Relaxed structures: LaTaP2Cl2

Hydrostatic pressure was applied to LaTaP2Cl2. The atoms and the lattice relaxed at each pressure.

LaTaP2Cl2 (R-3m), at 2 GPa, relaxed in PBE:
{"group": "R-3m", "cell": {"a": 4.706, "c": 21.144}, "sites": [["Cl", "6c", 0, 0, 0.1512], ["La", "3a", 0, 0, 0], ["P", "6c", 0, 0, 0.3877], ["Ta", "3b", 0, 0, 0.5]]}

LaTaP2Cl2 (R-3m), at 4 GPa, relaxed in PBE:
{"group": "R-3m", "cell": {"a": 4.695, "c": 20.625}, "sites": [["Cl", "6c", 0, 0, 0.152], ["La", "3a", 0, 0, 0], ["P", "6c", 0, 0, 0.3854], ["Ta", "3b", 0, 0, 0.5]]}

LaTaP2Cl2 (R-3m), at 6 GPa, relaxed in PBE:
{"group": "R-3m", "cell": {"a": 4.725, "c": 19.649}, "sites": [["Cl", "6c", 0, 0, 0.1562], ["La", "3a", 0, 0, 0], ["P", "6c", 0, 0, 0.3805], ["Ta", "3b", 0, 0, 0.5]]}
